Relaxed structures: Mg2SSe

A uniaxial stress strained Mg2SSe along [001]. Positive strain is tensile. The atoms and the rest of the lattice relaxed, so that the only stress is the imposed one.

Mg2SSe (P-4m2), relaxed in vdW-DF2 (SIESTA):
{"group": "P-4m2", "cell": {"a": 4.201, "c": 5.934}, "sites": [["Mg", "2g", 0, 0.5, 0.2621], ["S", "1c", 0.5, 0.5, 0.5], ["Se", "1a", 0, 0, 0]]}

Mg2SSe (P-4m2), -2.4% uniaxial strain along [001], relaxed in r2SCAN (VASP):
{"group": "P-4m2", "cell": {"a": 4.14, "c": 5.648}, "sites": [["Mg", "2g", 0, 0.5, 0.2634], ["S", "1c", 0.5, 0.5, 0.5], ["Se", "1a", 0, 0, 0]]}

Mg2SSe (P-4m2), -2.4% uniaxial strain along [001], relaxed in PBEsol (Quantum ESPRESSO):
{"group": "P-4m2", "cell": {"a": 4.14, "c": 5.644}, "sites": [["Mg", "2g", 0, 0.5, 0.2639], ["S", "1c", 0.5, 0.5, 0.5], ["Se", "1a", 0, 0, 0]]}

Mg2SSe (P-4m2), -2.4% uniaxial strain along [001], relaxed in LDA (VASP):
{"group": "P-4m2", "cell": {"a": 4.102, "c": 5.591}, "sites": [["Mg", "2g", 0, 0.5, 0.2638], ["S", "1c", 0.5, 0.5, 0.5], ["Se", "1a", 0, 0, 0]]}

Mg2SSe (P-4m2), -2.4% uniaxial strain along [001], relaxed in vdW-DF2 (SIESTA):
{"group": "P-4m2", "cell": {"a": 4.239, "c": 5.792}, "sites": [["Mg", "2g", 0, 0.5, 0.2626], ["S", "1c", 0.5, 0.5, 0.5], ["Se", "1a", 0, 0, 0]]}

Mg2SSe (P-4m2), -1.2% uniaxial strain along [001], relaxed in r2SCAN (VASP):
{"group": "P-4m2", "cell": {"a": 4.12, "c": 5.718}, "sites": [["Mg", "2g", 0, 0.5, 0.2631], ["S", "1c", 0.5, 0.5, 0.5], ["Se", "1a", 0, 0, 0]]}

Mg2SSe (P-4m2), -1.2% uniaxial strain along [001], relaxed in PBEsol (Quantum ESPRESSO):
{"group": "P-4m2", "cell": {"a": 4.119, "c": 5.714}, "sites": [["Mg", "2g", 0, 0.5, 0.2636], ["S", "1c", 0.5, 0.5, 0.5], ["Se", "1a", 0, 0, 0]]}

Mg2SSe (P-4m2), -1.2% uniaxial strain along [001], relaxed in LDA (VASP):
{"group": "P-4m2", "cell": {"a": 4.082, "c": 5.66}, "sites": [["Mg", "2g", 0, 0.5, 0.2634], ["S", "1c", 0.5, 0.5, 0.5], ["Se", "1a", 0, 0, 0]]}

Mg2SSe (P-4m2), -1.2% uniaxial strain along [001], relaxed in vdW-DF2 (SIESTA):
{"group": "P-4m2", "cell": {"a": 4.221, "c": 5.864}, "sites": [["Mg", "2g", 0, 0.5, 0.2623], ["S", "1c", 0.5, 0.5, 0.5], ["Se", "1a", 0, 0, 0]]}

Mg2SSe (P-4m2), +1.2% uniaxial strain along [001], relaxed in r2SCAN (VASP):
{"group": "P-4m2", "cell": {"a": 4.08, "c": 5.856}, "sites": [["Mg", "2g", 0, 0.5, 0.2625], ["S", "1c", 0.5, 0.5, 0.5], ["Se", "1a", 0, 0, 0]]}

Mg2SSe (P-4m2), +1.2% uniaxial strain along [001], relaxed in PBEsol (Quantum ESPRESSO):
{"group": "P-4m2", "cell": {"a": 4.078, "c": 5.852}, "sites": [["Mg", "2g", 0, 0.5, 0.263], ["S", "1c", 0.5, 0.5, 0.5], ["Se", "1a", 0, 0, 0]]}

Mg2SSe (P-4m2), +1.2% uniaxial strain along [001], relaxed in LDA (VASP):
{"group": "P-4m2", "cell": {"a": 4.041, "c": 5.797}, "sites": [["Mg", "2g", 0, 0.5, 0.2628], ["S", "1c", 0.5, 0.5, 0.5], ["Se", "1a", 0, 0, 0]]}

Mg2SSe (P-4m2), +1.2% uniaxial strain along [001], relaxed in vdW-DF2 (SIESTA):
{"group": "P-4m2", "cell": {"a": 4.182, "c": 6.006}, "sites": [["Mg", "2g", 0, 0.5, 0.2618], ["S", "1c", 0.5, 0.5, 0.5], ["Se", "1a", 0, 0, 0]]}

Mg2SSe (P-4m2), +2.4% uniaxial strain along [001], relaxed in r2SCAN (VASP):
{"group": "P-4m2", "cell": {"a": 4.061, "c": 5.926}, "sites": [["Mg", "2g", 0, 0.5, 0.2623], ["S", "1c", 0.5, 0.5, 0.5], ["Se", "1a", 0, 0, 0]]}

Mg2SSe (P-4m2), +2.4% uniaxial strain along [001], relaxed in PBEsol (Quantum ESPRESSO):
{"group": "P-4m2", "cell": {"a": 4.058, "c": 5.922}, "sites": [["Mg", "2g", 0, 0.5, 0.2627], ["S", "1c", 0.5, 0.5, 0.5], ["Se", "1a", 0, 0, 0]]}

Mg2SSe (P-4m2), +2.4% uniaxial strain along [001], relaxed in LDA (VASP):
{"group": "P-4m2", "cell": {"a": 4.021, "c": 5.866}, "sites": [["Mg", "2g", 0, 0.5, 0.2626], ["S", "1c", 0.5, 0.5, 0.5], ["Se", "1a", 0, 0, 0]]}

Mg2SSe (P-4m2), +2.4% uniaxial strain along [001], relaxed in vdW-DF2 (SIESTA):
{"group": "P-4m2", "cell": {"a": 4.164, "c": 6.077}, "sites": [["Mg", "2g", 0, 0.5, 0.2616], ["S", "1c", 0.5, 0.5, 0.5], ["Se", "1a", 0, 0, 0]]}

Mg2SSe (P-4m2), +2.4% uniaxial strain along [001], other dimensions held, relaxed in r2SCAN (VASP):
{"group": "P-4m2", "cell": {"a": 4.1, "c": 5.926}, "sites": [["Mg", "2g", 0, 0.5, 0.2623], ["S", "1c", 0.5, 0.5, 0.5], ["Se", "1a", 0, 0, 0]]}

Mg2SSe (P-4m2), +2.4% uniaxial strain along [001], other dimensions held, relaxed in PBEsol (Quantum ESPRESSO):
{"group": "P-4m2", "cell": {"a": 4.099, "c": 5.922}, "sites": [["Mg", "2g", 0, 0.5, 0.2628], ["S", "1c", 0.5, 0.5, 0.5], ["Se", "1a", 0, 0, 0]]}

Mg2SSe (P-4m2), +2.4% uniaxial strain along [001], other dimensions held, relaxed in LDA (VASP):
{"group": "P-4m2", "cell": {"a": 4.061, "c": 5.866}, "sites": [["Mg", "2g", 0, 0.5, 0.2626], ["S", "1c", 0.5, 0.5, 0.5], ["Se", "1a", 0, 0, 0]]}

Mg2SSe (P-4m2), +2.4% uniaxial strain along [001], other dimensions held, relaxed in vdW-DF2 (SIESTA):
{"group": "P-4m2", "cell": {"a": 4.201, "c": 6.077}, "sites": [["Mg", "2g", 0, 0.5, 0.2615], ["S", "1c", 0.5, 0.5, 0.5], ["Se", "1a", 0, 0, 0]]}
